Relaxed structures: W5Mo4

In W5Mo4, a fraction x of the Mo atoms was replaced by Ta. Every composition used one cell of 9 atoms with 4 of these sites, and the atoms and the lattice relaxed.

W5TaMo3 (Imm2), relaxed in PBEsol (VASP):
{"group": "Imm2", "cell": {"a": 3.161, "b": 9.479, "c": 9.48}, "sites": [["Mo", "2a", 0, 0, 0.6673], ["Mo", "4d", 0, 0.3318, 0.0018], ["Ta", "2a", 0, 0, 0.3346], ["W", "2a", 0, 0, 0.9995], ["W", "4d", 0, 0.3311, 0.6645], ["W", "4d", 0, 0.3341, 0.3331]]}

W5Ta2Mo2 (Immm), relaxed in PBEsol (VASP):
{"group": "Immm", "cell": {"a": 3.17, "b": 9.526, "c": 9.539}, "sites": [["Mo", "4i", 0, 0, 0.3296], ["Ta", "4g", 0, 0.334, 0], ["W", "2a", 0, 0, 0], ["W", "8l", 0, 0.3354, 0.3317]]}

W5Ta3Mo (Imm2), relaxed in PBEsol (VASP):
{"group": "Imm2", "cell": {"a": 3.184, "b": 9.559, "c": 9.582}, "sites": [["Mo", "2a", 0, 0, 0.6712], ["Ta", "2a", 0, 0, 0.3284], ["Ta", "4d", 0, 0.3315, 0.0026], ["W", "2a", 0, 0, 0.9996], ["W", "4d", 0, 0.3332, 0.6662], ["W", "4d", 0, 0.3358, 0.3316]]}
